Computed properties of Mg2Pt4Pd2B (I4/mmm)

The starting structure is a calculated one from the Alexandria database (agm004567048).

Our DFT code relaxed the cell in r2SCAN, with our DFT code's soft PAW datasets, plane waves to 500 eV, Gaussian smearing of 0.1 eV. A copy was also relaxed with PBEsol (our DFT code).

Computing times, on virtual CPUs of a shared AMD EPYC server
Method | k-points | One run
r2SCAN (our DFT code) | 7×7×7 | 50 s on 1 CPU
PBEsol (our DFT code) | 7×7×7 | 32 s on 1 CPU
SCAN (GPAW) | 7×7×7 | not given
HSE06 (our DFT code) | 7×7×7 | 36 s on 8 CPUs
HISS (our DFT code) | 7×7×7 | 43 s on 8 CPUs
One run is the wall time to compute the 9-atom cell from scratch, at fixed geometry with those k-points, plus any analysis of its bands, orbitals and charges, which differs between methods.

The resistivity is only the part that phonons cause in a perfect, ordered crystal, by the Boltzmann equation with harmonic phonons and no thermal expansion. In tests, half of 74 compounds measured 1.1 to 2 times r2SCAN's value, or 1.2 to 2.1 times PBEsol's, in part from their defects. A quarter measured more, carbides often several times as much, and a few about a third less than was computed. Spin-orbit coupling is left out, and can matter with Pt: in tests with Ta, W, Re, Ir and Pt, leaving it out put the resistivity 4 to 36% low. The mean over directions is the inverse of the mean conductivity, and is near a polycrystal's value.

The crystal is tetragonal (I4/mmm). Its primitive cell in JSON:
{"lattice_angstrom": [[-2.826, 2.826, 4.1186], [2.826, -2.826, 4.1186], [2.826, 2.826, -4.1186]], "species": ["B", "Mg", "Mg", "Pd", "Pd", "Pt", "Pt", "Pt", "Pt"], "fractional": [[0.0, 0.0, 0.0], [0.75, 0.25, 0.5], [0.25, 0.75, 0.5], [0.2553, 0.2553, 0.0], [0.7447, 0.7447, 0.0], [0.2584, 0.2584, 0.5167], [0.7416, 0.7416, 0.4833], [0.2584, 0.7416, 0.0], [0.7416, 0.2584, 0.0]]}

Formation energy (eV/atom): r2SCAN gives −0.691, PBEsol gives −0.658
Volume per atom (Å³): r2SCAN gives 14.62, PBEsol gives 14.41
Resistivity from phonons at 300 K (mean over directions), in μΩ cm: r2SCAN gives 13.8, PBEsol gives 15.9
Bulk modulus (GPa): PBEsol gives 192

It has no band gap in r2SCAN, and the states at the Fermi level are mainly Pt d and Pd d. It has none in HSE06 or HISS either. VdW-DF2 in the program VASP disagrees on the volume per atom, giving 16.22 Å³.

At 0 K, r2SCAN finds no imaginary vibration in a supercell of 72 atoms.